Relaxed structures: Pb7S3Se3Te

One point defect at a time was put into Pb7S3Se3Te: Se vacancy (site 2 of 3); Te-on-Se antisite (site 3 of 3); Te interstitial. The perfect cell has 28 atoms. Its lattice was held, and the atoms relaxed.

Pb7S3Se3Te (P1), relaxed in HSE06:
28
Lattice="0 -8.6752 0 9.4519 -2.1688 0.0011 5.4733 2.1688 9.8464" pbc="T T T"
Pb 9.56 -6.506 0.204
Pb 9.56 -2.168 0.204
Se 6.442 -6.506 0.668
Se 6.442 -2.169 0.668
Pb 3.444 -6.507 1.321
Pb 3.444 -2.17 1.321
S 9.966 -8.675 2.231
S 9.966 -4.337 2.231
Pb 7.018 -8.676 2.794
Pb 7.018 -4.338 2.794
Se 3.98 -4.337 3.407
Se 3.98 0 3.407
Pb 10.445 -6.506 4.242
Pb 10.445 -2.169 4.242
Se 7.463 -6.506 4.947
Se 7.463 -2.168 4.947
Pb 4.383 -6.507 5.517
Pb 4.383 -2.169 5.517
S 10.977 -8.675 6.303
S 10.977 -4.338 6.303
Pb 8.081 -4.338 7.05
Pb 8.081 0 7.05
Te 4.982 -4.337 7.787
Te 4.982 0 7.787
Pb 11.319 -6.507 8.401
Pb 11.319 -2.169 8.401
S 8.407 -6.506 9.139
S 8.407 -2.168 9.139

Pb7S3Se3Te (P1), relaxed in PBEsol:
28
Lattice="0 -8.5807 0 9.3422 -2.1452 -0.0016 5.407 2.1452 9.7314" pbc="T T T"
Pb 9.434 -6.435 0.217
Pb 9.434 -2.144 0.217
Se 6.37 -6.435 0.653
Se 6.37 -2.145 0.653
Pb 3.383 -6.436 1.293
Pb 3.383 -2.146 1.293
S 9.861 -8.581 2.214
S 9.861 -4.29 2.214
Pb 6.935 -8.581 2.757
Pb 6.935 -4.291 2.757
Se 3.937 -4.29 3.354
Se 3.937 0 3.354
Pb 10.334 -6.435 4.203
Pb 10.334 -2.145 4.203
Se 7.371 -6.435 4.889
Se 7.371 -2.145 4.889
Pb 4.343 -6.436 5.447
Pb 4.343 -2.146 5.447
S 10.856 -8.581 6.228
S 10.856 -4.291 6.228
Pb 7.991 -4.29 6.97
Pb 7.991 0 6.97
Te 4.923 -4.29 7.7
Te 4.923 0 7.7
Pb 11.173 -6.436 8.295
Pb 11.173 -2.146 8.295
S 8.3 -6.435 9.024
S 8.3 -2.145 9.024

A neutral Se vacancy (site 2 of 3) in Pb7S3Se3Te (P1), 28-atom cell, relaxed in HSE06:
27
Lattice="0 -8.6752 0 9.4519 -2.1688 0.0011 5.4733 2.1688 9.8464" pbc="T T T"
Pb 0.165 -4.345 0.17
Pb 9.547 -2.168 0.2
Se 6.385 -6.45 0.632
Se 6.548 -2.165 0.795
Pb 3.47 -6.442 1.293
Pb 3.365 -2.236 1.34
S 10.016 -4.277 2.211
S 9.899 -8.67 2.321
Pb 6.974 -4.26 2.78
Pb 7.063 -8.758 2.86
Se 3.994 -4.326 3.381
Se 3.949 0.028 3.504
Pb 10.463 -2.2 4.167
Pb 10.268 -6.565 4.376
Se 7.421 -2.16 4.899
Pb 4.254 -6.505 5.546
Pb 4.45 -2.157 5.494
S 11 -8.568 6.247
S 10.968 -4.377 6.39
Pb 8.12 -4.714 6.857
Pb 8.101 0.234 6.936
Te 5.066 -4.314 7.791
Te 4.999 0.03 7.794
Pb 11.394 -6.461 8.396
Pb 11.256 -2.29 8.406
S 8.477 -6.511 8.996
S 8.411 -2.149 9.289

A neutral Se vacancy (site 2 of 3) in Pb7S3Se3Te (P1), 28-atom cell, relaxed in PBEsol:
27
Lattice="0 -8.5807 0 9.3422 -2.1452 -0.0016 5.407 2.1452 9.7314" pbc="T T T"
Pb 9.429 -6.435 0.202
Pb 9.413 -2.146 0.231
Se 6.373 -6.424 0.665
Se 6.393 -2.147 0.741
Pb 3.372 -6.423 1.276
Pb 3.357 -2.166 1.287
S 9.837 -8.558 2.225
S 9.834 -4.307 2.216
Pb 6.972 -8.515 2.847
Pb 6.907 -4.338 2.829
Se 3.937 0 3.344
Se 3.866 -4.295 3.355
Pb 10.163 -6.427 4.25
Pb 10.34 -2.161 4.194
Se 7.38 -2.142 4.884
Pb 4.329 -6.434 5.418
Pb 4.334 -2.151 5.44
S 10.913 -8.563 6.202
S 10.865 -4.291 6.229
Pb 8.021 -4.36 6.91
Pb 8.019 0.047 6.917
Te 4.963 -4.305 7.683
Te 4.97 0.019 7.677
Pb 11.203 -6.449 8.329
Pb 11.199 -2.134 8.315
S 8.325 -2.149 8.947
S 8.339 -6.441 8.986

A neutral Se vacancy (site 2 of 3) in Pb7S3Se3Te (P1), 28-atom cell, relaxed in r2SCAN:
27
Lattice="0 -8.6896 0 9.4619 -2.1724 -0.0022 5.4757 2.1724 9.8542" pbc="T T T"
Pb 0.158 -4.352 0.177
Pb 9.559 -2.171 0.204
Se 6.395 -6.467 0.638
Se 6.549 -2.166 0.803
Pb 3.462 -6.459 1.287
Pb 3.371 -2.235 1.331
S 10.019 -4.296 2.221
S 9.913 -8.679 2.316
Pb 6.984 -4.284 2.794
Pb 7.062 -8.752 2.866
Se 3.985 -4.333 3.38
Se 3.953 0.027 3.49
Pb 10.472 -2.204 4.185
Pb 10.271 -6.57 4.366
Se 7.435 -2.164 4.909
Pb 4.275 -6.513 5.537
Pb 4.444 -2.163 5.495
S 11.023 -8.593 6.252
S 10.982 -4.375 6.388
Pb 8.124 -4.707 6.856
Pb 8.106 0.222 6.938
Te 5.068 -4.325 7.797
Te 5.007 0.03 7.797
Pb 11.401 -6.482 8.41
Pb 11.263 -2.28 8.406
S 8.484 -6.519 9.011
S 8.42 -2.153 9.271

A neutral Te-on-Se antisite (site 3 of 3) in Pb7S3Se3Te (P1), 28-atom cell, relaxed in HSE06:
28
Lattice="0 -8.6752 0 9.4519 -2.1688 0.0011 5.4733 2.1688 9.8464" pbc="T T T"
Pb 9.523 -6.48 0.22
Pb 0.136 -0.021 0.23
Se 6.468 -6.501 0.666
Se 6.432 -2.176 0.654
Pb 3.412 -6.437 1.257
Pb 3.438 -2.24 1.251
S 10.031 -8.668 2.216
S 9.96 -4.338 2.262
Pb 7.112 -8.668 2.769
Pb 6.998 -4.345 2.793
Se 3.974 -4.337 3.393
Te 3.995 -0.001 3.401
Pb 10.453 -6.49 4.246
Pb 10.383 -2.191 4.285
Se 7.458 -6.507 4.917
Se 7.412 -2.172 4.951
Pb 4.382 -6.441 5.584
Pb 4.394 -2.233 5.59
S 10.983 -8.67 6.32
S 10.959 -4.339 6.302
Pb 8.077 -4.345 7.037
Pb 8.07 0.008 7.029
Te 4.989 0.008 7.78
Te 4.995 -4.343 7.879
Pb 11.307 -6.521 8.427
Pb 11.326 -2.157 8.383
S 8.407 -2.165 9.048
S 8.405 -6.513 9.128

A neutral Te-on-Se antisite (site 3 of 3) in Pb7S3Se3Te (P1), 28-atom cell, relaxed in PBEsol:
28
Lattice="0 -8.5807 0 9.3422 -2.1452 -0.0016 5.407 2.1452 9.7314" pbc="T T T"
Pb 9.423 -6.405 0.234
Pb 9.457 -2.171 0.248
Se 6.388 -6.429 0.648
Se 6.365 -2.153 0.645
Pb 3.37 -6.371 1.219
Pb 3.372 -2.213 1.224
S 9.926 -8.578 2.209
S 9.86 -4.29 2.245
Pb 7.035 -8.58 2.725
Pb 6.919 -4.291 2.752
Se 3.931 -4.29 3.341
Te 3.951 -0.001 3.353
Pb 10.343 -6.43 4.207
Pb 10.267 -2.152 4.246
Se 7.364 -6.436 4.859
Se 7.314 -2.146 4.89
Pb 4.351 -6.364 5.513
Pb 4.341 -2.216 5.523
S 10.859 -8.574 6.24
S 10.838 -4.295 6.238
Pb 7.979 -4.303 6.949
Pb 7.98 0.013 6.942
Te 4.927 0.007 7.696
Te 4.936 -4.296 7.8
Pb 11.162 -6.442 8.314
Pb 11.181 -2.14 8.28
S 8.289 -2.14 8.932
S 8.297 -6.442 9.013

A neutral Te-on-Se antisite (site 3 of 3) in Pb7S3Se3Te (P1), 28-atom cell, relaxed in r2SCAN:
28
Lattice="0 -8.6896 0 9.4619 -2.1724 -0.0022 5.4757 2.1724 9.8542" pbc="T T T"
Pb 9.536 -6.49 0.222
Pb 9.592 -2.195 0.235
Se 6.471 -6.511 0.663
Se 6.439 -2.181 0.654
Pb 3.434 -2.244 1.248
Pb 3.415 -6.448 1.251
S 10.043 -8.683 2.223
S 9.973 -4.346 2.265
Pb 7.118 -8.684 2.767
Pb 7.004 -4.35 2.791
Se 3.977 -4.345 3.391
Te 3.996 -0.001 3.402
Pb 10.466 -6.504 4.251
Pb 10.392 -2.19 4.29
Se 7.467 -6.517 4.918
Se 7.418 -2.176 4.95
Pb 4.392 -6.449 5.585
Pb 4.397 -2.239 5.593
S 10.994 -8.683 6.321
S 10.971 -4.348 6.309
Pb 8.084 -4.355 7.039
Pb 8.078 0.01 7.03
Te 4.992 0.008 7.788
Te 4.999 -4.351 7.888
Pb 11.314 -6.528 8.43
Pb 11.333 -2.162 8.387
S 8.409 -6.524 9.131
S 8.41 -2.168 9.051

A neutral Te interstitial in Pb7S3Se3Te (P1), 28-atom cell, relaxed in HSE06:
29
Lattice="0 -8.6752 0 9.4519 -2.1688 0.0011 5.4733 2.1688 9.8464" pbc="T T T"
Pb 0.111 -4.227 0.083
Pb 0.105 -0.039 0.079
Se 6.606 -6.347 0.823
Se 6.537 -2.166 1.002
Pb 3.515 -6.476 1.223
Pb 3.386 -2.176 1.349
S 10.04 -8.636 1.775
S 10.024 -4.265 2.089
Pb 7.056 -8.6 2.826
Pb 7.163 -4.369 2.883
Se 3.991 -4.348 3.293
Se 4.147 0.087 3.319
Pb 10.508 -1.813 3.924
Pb 10.408 -6.754 3.992
Se 7.555 -6.465 5.048
Se 7.839 -2.054 4.956
Pb 4.889 -2.188 5.335
Pb 4.426 -6.46 5.413
Te 11.32 -4.288 5.474
S 11.043 -8.613 6.106
Pb 8.102 -0.01 7.081
Pb 7.856 -4.413 7.171
Te 4.96 -0.003 7.57
S 10.609 -4.476 7.708
Te 4.745 -4.238 7.73
Pb 11.291 -7.03 8.461
Pb 11.425 -2.062 8.744
S 8.292 -6.502 9.151
S 8.454 -2.038 9.171

A neutral Te interstitial in Pb7S3Se3Te (P1), 28-atom cell, relaxed in PBEsol:
29
Lattice="0 -8.5807 0 9.3422 -2.1452 -0.0016 5.407 2.1452 9.7314" pbc="T T T"
Pb 0.124 -0.076 0.044
Pb 0.089 -4.174 0.067
Se 6.499 -6.32 0.8
Se 6.523 -2.146 1.036
Pb 3.492 -6.412 1.12
Pb 3.363 -2.134 1.327
S 9.899 -8.57 1.712
S 9.954 -4.262 2.176
Pb 6.967 -8.451 2.8
Pb 7.06 -4.344 2.884
Se 3.939 -4.347 3.253
Se 4.039 0.081 3.257
Pb 10.274 -6.762 3.898
Pb 10.345 -1.783 3.859
Se 7.619 -2.073 4.892
Se 7.425 -6.422 5.001
Pb 4.664 -2.161 5.211
Pb 4.388 -6.393 5.354
Te 10.926 -4.279 5.406
S 10.885 -8.557 6.12
Pb 7.949 -4.27 7.042
Pb 7.99 0.008 6.979
Te 4.849 -0.03 7.487
Te 4.848 -4.229 7.631
S 10.775 -4.326 7.797
Pb 11.231 -6.883 8.446
Pb 11.254 -1.8 8.528
S 8.285 -6.505 9.024
S 8.316 -2.033 9.025

A neutral Te interstitial in Pb7S3Se3Te (P1), 28-atom cell, relaxed in r2SCAN:
29
Lattice="0 -8.6896 0 9.4619 -2.1724 -0.0022 5.4757 2.1724 9.8542" pbc="T T T"
Pb 0.109 -4.233 0.08
Pb 0.099 -0.044 0.076
Se 6.617 -6.363 0.827
Se 6.547 -2.166 1.01
Pb 3.523 -6.49 1.21
Pb 3.386 -2.174 1.348
S 10.052 -8.654 1.764
S 10.033 -4.275 2.094
Pb 7.069 -8.606 2.826
Pb 7.165 -4.378 2.893
Se 3.992 -4.366 3.289
Se 4.153 0.091 3.313
Pb 10.52 -1.817 3.919
Pb 10.412 -6.777 3.992
Se 7.848 -2.065 4.966
Se 7.562 -6.473 5.056
Pb 4.888 -2.195 5.325
Pb 4.431 -6.469 5.414
Te 11.316 -4.3 5.473
S 11.052 -8.637 6.123
Pb 8.113 -0.008 7.088
Pb 7.866 -4.402 7.168
Te 4.958 -0.008 7.572
S 10.622 -4.473 7.725
Te 4.754 -4.248 7.735
Pb 11.297 -7.033 8.478
Pb 11.436 -2.046 8.739
S 8.3 -6.525 9.162
S 8.455 -2.037 9.175
